Relaxed structures: K2CaMgP2

In K2CaMgP2, every Ca atom was replaced by Sr or Ba. Each began in the structure of K2CaMgP2, and the atoms and the lattice relaxed within its symmetry.

K2CaMgP2 (P-4m2), relaxed in PBEsol (VASP):
{"group": "P-4m2", "cell": {"a": 4.671, "c": 7.501}, "sites": [["Ca", "1a", 0, 0, 0], ["K", "2g", 0, 0.5, 0.3674], ["Mg", "1b", 0.5, 0.5, 0], ["P", "2g", 0, 0.5, 0.8065]]}

K2CaMgP2 (P-4m2), relaxed in r2SCAN (VASP):
{"group": "P-4m2", "cell": {"a": 4.71, "c": 7.555}, "sites": [["Ca", "1a", 0, 0, 0], ["K", "2g", 0, 0.5, 0.3678], ["Mg", "1b", 0.5, 0.5, 0], ["P", "2g", 0, 0.5, 0.8083]]}

K2SrMgP2 (P-4m2), relaxed in PBEsol (VASP):
{"group": "P-4m2", "cell": {"a": 4.823, "c": 7.576}, "sites": [["K", "2g", 0, 0.5, 0.3711], ["Mg", "1b", 0.5, 0.5, 0], ["P", "2g", 0, 0.5, 0.7996], ["Sr", "1a", 0, 0, 0]]}

K2SrMgP2 (P-4m2), relaxed in r2SCAN (VASP):
{"group": "P-4m2", "cell": {"a": 4.868, "c": 7.631}, "sites": [["K", "2g", 0, 0.5, 0.3713], ["Mg", "1b", 0.5, 0.5, 0], ["P", "2g", 0, 0.5, 0.8012], ["Sr", "1a", 0, 0, 0]]}

K2BaMgP2 (P-4m2), unstable to distortion according to a learned potential, relaxed in PBEsol (VASP):
{"group": "P-4m2", "cell": {"a": 4.978, "c": 7.639}, "sites": [["Ba", "1a", 0, 0, 0], ["K", "2g", 0, 0.5, 0.3725], ["Mg", "1b", 0.5, 0.5, 0], ["P", "2g", 0, 0.5, 0.7927]]}

K2BaMgP2 (P-4m2), unstable to distortion according to a learned potential, relaxed in r2SCAN (VASP):
{"group": "P-4m2", "cell": {"a": 5.04, "c": 7.695}, "sites": [["Ba", "1a", 0, 0, 0], ["K", "2g", 0, 0.5, 0.3724], ["Mg", "1b", 0.5, 0.5, 0], ["P", "2g", 0, 0.5, 0.7937]]}

K2SrMgP2 (P-4m2), held on the lattice of K2CaMgP2, relaxed in HSE06 (VASP):
{"group": "P-4m2", "cell": {"a": 4.707, "c": 7.575}, "sites": [["K", "2g", 0, 0.5, 0.3711], ["Mg", "1b", 0.5, 0.5, 0], ["P", "2g", 0, 0.5, 0.7947], ["Sr", "1a", 0, 0, 0]]}

K2SrMgP2 (P-4m2), held on the lattice of K2CaMgP2, relaxed in PBEsol (VASP):
{"group": "P-4m2", "cell": {"a": 4.671, "c": 7.501}, "sites": [["K", "2g", 0, 0.5, 0.3704], ["Mg", "1b", 0.5, 0.5, 0], ["P", "2g", 0, 0.5, 0.7924], ["Sr", "1a", 0, 0, 0]]}

K2SrMgP2 (P-4m2), held on the lattice of K2CaMgP2, relaxed in r2SCAN (VASP):
{"group": "P-4m2", "cell": {"a": 4.71, "c": 7.555}, "sites": [["K", "2g", 0, 0.5, 0.3707], ["Mg", "1b", 0.5, 0.5, 0], ["P", "2g", 0, 0.5, 0.7941], ["Sr", "1a", 0, 0, 0]]}
